Relaxed structures: InGa2N3

In strained InGa2N3, one Ga atom in 10 was replaced by Si, Ge or Sn. All runs used one cell of 30 atoms, in which the atoms and the lattice normal to the strained plane relaxed.

InGa2N3 (I-4m2), under +2% of biaxial strain in the (001) plane (on the ordered crystal's own axes), relaxed in PBEsol (VASP):
{"group": "I-4m2", "cell": {"a": 3.348, "c": 13.741}, "sites": [["Ga", "4e", 0, 0, 0.3268], ["In", "2a", 0, 0, 0], ["N", "2c", 0, 0.5, 0.25], ["N", "4f", 0, 0.5, 0.5971]]}

Si substituting for Ga in InGa2N3 (I-4m2), under +2% of biaxial strain in the (001) plane (on the ordered crystal's own axes), 1 in 10, relaxed in PBEsol (VASP):
30
Lattice="-6.6962 3.3481 0 -3.3481 -6.6962 0 -1.674 5.0221 6.8514" pbc="T T T"
In -3.35 -6.684 0.001
In -6.694 -3.36 0.001
In -3.383 -3.348 0.008
In -6.696 0 0.012
In -3.313 0 0.008
N -6.733 -1.689 1.337
N -3.348 -1.674 1.343
N -6.66 1.689 1.337
N -3.51 -5.018 1.421
N -3.186 1.67 1.421
Ga -8.398 -1.666 2.386
Ga -5.037 -1.699 2.351
Ga -8.355 1.699 2.351
Ga -4.994 1.666 2.386
Si -1.674 1.674 2.376
N -5.026 -3.497 3.355
N -8.374 0.025 3.412
N -5.018 -0.025 3.412
N -5.022 3.348 3.418
N -8.366 3.497 3.355
Ga -10.035 -0.014 4.477
Ga -6.696 0 4.465
Ga -3.357 0.014 4.477
Ga -3.359 3.319 4.483
Ga -6.685 3.377 4.483
N -10.044 1.674 5.5
N -6.715 1.688 5.49
N -3.366 1.659 5.544
N -6.678 5.037 5.544
N -3.329 5.008 5.49

Ge substituting for Ga in InGa2N3 (I-4m2), under +2% of biaxial strain in the (001) plane (on the ordered crystal's own axes), 1 in 10, relaxed in PBEsol (VASP):
30
Lattice="-6.6962 3.3481 0 -3.3481 -6.6962 0 -1.674 5.0221 6.9146" pbc="T T T"
In -6.696 0 0.004
N -6.711 -1.681 1.345
N -3.348 -1.674 1.348
N -6.681 1.681 1.345
N -3.412 -5.021 1.377
N -3.284 1.673 1.377
Ga -8.368 -1.671 2.407
Ga -5.028 -1.671 2.374
Ga -8.364 1.671 2.374
Ga -5.024 1.671 2.407
Ge -1.674 1.674 2.395
N -5.022 -3.406 3.436
N -8.37 3.406 3.436
N -8.37 0.01 3.452
N -5.022 -0.01 3.452
N -5.022 3.348 3.455
Ga -10.024 -0.005 4.531
Ga -6.696 0 4.517
Ga -3.368 0.005 4.531
Ga -3.365 3.336 4.535
Ga -6.679 3.36 4.535
N -10.044 1.674 5.559
N -6.706 1.68 5.555
N -3.355 1.667 5.581
N -6.689 5.029 5.581
N -3.339 5.016 5.555
In -8.37 1.681 6.906
In -5.038 1.682 6.909
In -5.006 5.014 6.909
In -1.675 5.015 6.906

Sn substituting for Ga in InGa2N3 (I-4m2), under +2% of biaxial strain in the (001) plane (on the ordered crystal's own axes), 1 in 10, relaxed in PBEsol (VASP):
30
Lattice="-6.6962 3.3481 0 -3.3481 -6.6962 0 -1.674 5.0221 7.0126" pbc="T T T"
N -9.937 -1.68 1.301
N -3.456 1.68 1.301
N -6.667 -1.67 1.362
N -3.348 -1.674 1.361
N -6.726 1.67 1.362
Ga -8.312 -1.681 2.437
Ga -5.01 -1.626 2.417
Ga -8.382 1.626 2.417
Ga -5.08 1.681 2.437
Sn -1.674 1.674 2.408
N -8.364 -0.018 3.514
N -5.028 0.018 3.514
N -5.022 3.348 3.511
N -5.016 -3.267 3.56
N -8.377 3.267 3.56
Ga -10.01 0.008 4.615
Ga -6.696 0 4.598
Ga -3.383 -0.008 4.615
Ga -6.675 3.33 4.614
Ga -3.369 3.366 4.614
N -3.333 1.68 5.637
N -6.711 5.016 5.637
N -10.044 1.674 5.652
N -6.688 1.666 5.659
N -3.356 5.03 5.659
In -8.374 1.71 6.988
In -5.002 1.695 6.987
In -8.37 5.022 7.011
In -5.042 5.001 6.987
In -8.366 8.334 6.988
